Ga2SbSe4 (I4/m)

Ga2SbSe4 was derived from Ga2SbS4 (I4/m) by replacing S by Se.

Method
r2SCAN: meta-GGA DFT (our DFT code), gave the structure
HSE06: hybrid DFT (our DFT code), relaxed for itself
PBEsol: plane-wave DFT (our DFT code), relaxed for itself
PET-OMAD-S: machine-learned potential, relaxed for itself

Computing times, on virtual CPUs of a shared AMD EPYC server
Method | k-points | One run
r2SCAN (our DFT code) | 8×8×8 | 69 s on 1 CPU
PBEsol (our DFT code) | 8×8×8 | 60 s on 1 CPU
SCAN (VASP) | 8×8×8 | not given
HSE06 (our DFT code) | 7×7×7 | 47 s on 8 CPUs
PET-OMAD-S | n/a | under 1 s on 1 CPU
One run is the wall time to compute the 7-atom cell from scratch, at fixed geometry with those k-points, plus any analysis of its bands, orbitals and charges, which differs between methods.

HSE06 tends to make a metal's bands too wide and its moments too large, so a GGA is often nearer to measurement. The density of states is a broadened average over interpolated bands, and can be 20% or more from the value at the Fermi level itself.

Properties
Property | r2SCAN | HSE06 | PBEsol | PET-OMAD-S
Formation energy (eV/atom) | −0.439 | −0.410 | −0.349 | −0.355
Volume per atom (Å³) | 26.87 | 26.99 | 24.98 | 25.08
Bulk modulus (GPa) | n/a | 17 | 24 | 23
Density of states at E_F (states/eV per atom) | 0.64 | 0.63 | 0.57 | n/a
Shear modulus (GPa) | n/a | 12 | 15 | 19
Debye temperature from elasticity (K) | n/a | 169 | 184 | 210
Highest phonon at Γ (cm⁻¹) | 281 | 283 | 274 | 275

It has no band gap in r2SCAN, and the states at the Fermi level are mainly Sb p. It has none in HSE06 either.

Stability
At 0 K, r2SCAN finds it unstable, with imaginary vibration at the zone centre (down to 55i cm⁻¹).

Structure
The crystal is tetragonal (I4/m). Its primitive cell in extended XYZ format, in Å:
7
Lattice="3.8461 -3.8461 3.1788 -3.8461 3.8461 3.1788 -3.8461 -3.8461 -3.1788" pbc="T T T"
Se -2.575 -1.328 0
Se -1.271 -2.518 3.179
Se -1.328 -5.117 0
Se -2.518 1.271 3.179
Ga 0 -3.846 1.589
Ga -3.846 0 1.589
Sb 0 0 0